Monoclinic InVP2Cl2 from first principles

InVP2Cl2 was built from InVN2Cl2 (Cm; itself made from MoS2 by substitution) by replacing N by P.

How was it computed?
Structure relaxed by PBE+D3(BJ) in the program VASP.

Computing times, on virtual CPUs of a shared server
Method | k-points | One run
PBE+D3(BJ) (VASP) | 10×8×10 | 2.4 min on 12 CPUs
One run is the wall time to compute the 6-atom cell from scratch, at fixed geometry with those k-points, plus any analysis of its bands, orbitals and charges, which differs between methods.

A machine-learned potential finds that this structure, once disturbed, distorts and gains at least 11 meV per atom. The density of states is a broadened average over interpolated bands, and can be 20% or more from the value at the Fermi level itself. The formation energy's elemental references include orthorhombic P.

Where are the atoms?
The crystal is monoclinic (Cm). Its primitive cell in POSCAR format:
InVP2Cl2
1.0
-3.4142 0 0
0 -4.4296 0.0047
1.7071 -0.0869 9.3525
P Cl V In
2 2 1 1
Direct
0.9493 0.3945 0.8987
0.5189 0.8774 0.0377
0.1872 0.3956 0.3743
0.3354 0.888 0.6708
0.9242 0.9052 0.8484
0.587 0.3733 0.174

What does the calculation predict?
Property | PBE+D3(BJ)
Formation energy (eV/atom) | −0.435
Volume per atom (Å³) | 23.57
Density of states at E_F (states/eV per atom) | 0.52

It has no band gap in PBE+D3(BJ), and the states at the Fermi level are mainly V d and P p.

What is known of its stability?
Local-orbital LDA in the program CP2K relaxes the crystal into a higher symmetry, or very nearly so.